Computed properties of In2ScF5 (I4mm)

This crystal was modelled from In2AlF5 (I4mm) by replacing Al by Sc.

Structure relaxed by r2SCAN+rVV10 in our DFT code. Also run on that structure: the hybrid HSE06 (VASP) and the hybrid r2SCAN0 (VASP). Relaxed separately: rVV10 (our DFT code).

Computing times, on virtual CPUs of a shared AMD EPYC server
Method | k-points | One run
r2SCAN+rVV10 (our DFT code) | 6×6×6 | 41 s on 1 CPU
rVV10 (our DFT code) | 6×6×6 | 30 s on 1 CPU
r2SCAN (VASP) | 6×6×6 | not given
r2SCAN0 (VASP) | 3×3×3 | not given
HSE06 (VASP) | 3×3×3 | not given
HSE06+BSE (VASP) | 8×8×8 | not given
One run is the wall time to compute the 8-atom cell from scratch, at fixed geometry with those k-points, plus any analysis of its bands, orbitals and charges, which differs between methods. The time of a method with +BSE in its name includes its semilocal bands and screening, but not the run whose gap it borrows.

The r2SCAN0 k-mesh misses a band edge, which was reached by a step of 0.76 eV along the r2SCAN+rVV10 bands. r2SCAN0 is a global hybrid on r2SCAN. r2SCAN0 typically makes a semiconductor's gap 0.7 eV too wide.

data_In2ScF5
_symmetry_space_group_name_H-M 'I4mm'
_symmetry_Int_Tables_number 107
_cell_length_a 5.825
_cell_length_b 5.825
_cell_length_c 9.476
_cell_angle_alpha 90
_cell_angle_beta 90
_cell_angle_gamma 90
loop_
_atom_site_label
_atom_site_fract_x
_atom_site_fract_y
_atom_site_fract_z
F1 0 0 0.4245
F2 0.2253 0.2253 0.1474
Sc1 0 0 0.2236
In1 0 0.5 0.4986

Sc has 5 F at 1.90 to 1.99 Å; In has 6 F at 2.50 to 3.00 Å.

Band gap (eV): r2SCAN+rVV10 gives 2.89, HSE06 gives 3.47, rVV10 gives 2.87, r2SCAN0 gives 4.30
Formation energy (eV/atom): r2SCAN+rVV10 gives −2.905, rVV10 gives −2.824
Volume per atom (Å³): r2SCAN+rVV10 gives 20.10, rVV10 gives 21.46
Bulk modulus (GPa): rVV10 gives 11
Harmonic-mean electron mass (m_e): r2SCAN+rVV10 gives 0.587, rVV10 gives 0.509
Harmonic-mean hole mass (m_e): r2SCAN+rVV10 gives 1.39, rVV10 gives 1.67
Shear modulus (GPa): rVV10 gives 3

In r2SCAN+rVV10 the gap is indirect; the valence edge is mainly In s; the conduction edge is mainly In p. Excitons were added by the Bethe-Salpeter equation (HSE06+BSE, in VASP), on PBEsol bands moved rigidly to the gap of HSE06. In tests, such excitons' binding energies lay up to 35% above those of published calculations. The ions are held still. In a polar crystal their screening weakens the real binding, at times severalfold if it is well under 1 eV. The equation's k-mesh and limited bands can put its refractive index 5% off, or 10% near the absorption edge. HSE06's gap is often 1 to 3 eV too narrow in a wide-gap crystal, and about 1 eV in a thin film, which puts the excitons too low by as much, and an index up to 15% too high. In HSE06+BSE, the lowest direct exciton's binding energy is 0.47 eV and the mean refractive index at 589 nm is 2.18. The binding energy counts from the smallest direct gap, and that exciton is dark or weak.

At 0 K, r2SCAN+rVV10 finds no imaginary vibration at the zone centre.